Crystal record: La2Ag3NiAl2 (P3m1)

This crystal was derived from La2Pd3NiAl2 (P3m1) by replacing Pd by Ag.

Our DFT code relaxed the cell in r2SCAN, with our DFT code's soft PAW datasets, plane waves to 500 eV, Gaussian smearing of 0.1 eV. A copy was also relaxed with PBEsol (our DFT code).

Computing times, on virtual CPUs of a shared AMD EPYC server
Method | k-points | One run
r2SCAN (our DFT code) | 9×9×4 | 66 s on 1 CPU
PBEsol (our DFT code) | 9×9×4 | 57 s on 1 CPU
OFR2 (VASP) | 9×9×4 | not given
r2SCAN+rVV10 (VASP) | 9×9×4 | not given
HSE06 (our DFT code) | 7×7×3 | 72 s on 4 CPUs
PBEsol+DMFT (w2dynamics) | 8×8×4 | not given
One run is the wall time to compute the 8-atom cell from scratch, at fixed geometry with those k-points, plus any analysis of its bands, orbitals and charges, which differs between methods. DMFT's k-points and times are for primitive cells, which can have fewer atoms, and one run covers its bands and all the iterations of its loop.

The properties listed below are for a state with no moment on Ni. The resistivity is only the part that phonons cause in a perfect, ordered crystal, by the Boltzmann equation with harmonic phonons and no thermal expansion. In tests, half of 74 compounds measured 1.1 to 2 times r2SCAN's value, or 1.2 to 2.1 times PBEsol's, in part from their defects. A quarter measured more, carbides often several times as much, and a few about a third less than was computed. The mean over directions is the inverse of the mean conductivity, and is near a polycrystal's value.

Formation energy (eV/atom): r2SCAN gives −0.317, PBEsol gives −0.316
Volume per atom (Å³): r2SCAN gives 21.90, PBEsol gives 21.10
Resistivity from phonons at 300 K (mean over directions), in μΩ cm: r2SCAN gives 44.3, PBEsol gives 43.4
Bulk modulus (GPa): PBEsol gives 76

It has no band gap in r2SCAN. It has none in HSE06 either. Dynamical mean-field theory (PBEsol+DMFT in w2dynamics; U = 8.5 eV and J = 0.93 eV on Ni d; no 4f states) describes the paramagnet at 600 K. Such results depend on U and J. The paramagnet is a Fermi liquid. It has a mass enhancement of 1.1 and no large unscreened d moment.

At 0 K, r2SCAN finds no imaginary vibration in a supercell of 256 atoms.

The crystal is trigonal (P3m1). Its primitive cell in POSCAR format:
La2Ag3NiAl2
1.0
4.5092 0 0
-2.2546 3.9051 0
0 0 9.9481
Al Ni Ag La
2 1 3 2
Direct
0.6667 0.3333 0.2659
0.6667 0.3333 0.7339
0 0 0.2838
0 0 0.6838
0.3333 0.6667 0.1818
0.3333 0.6667 0.8157
0 0 0.0047
0.3333 0.6667 0.4848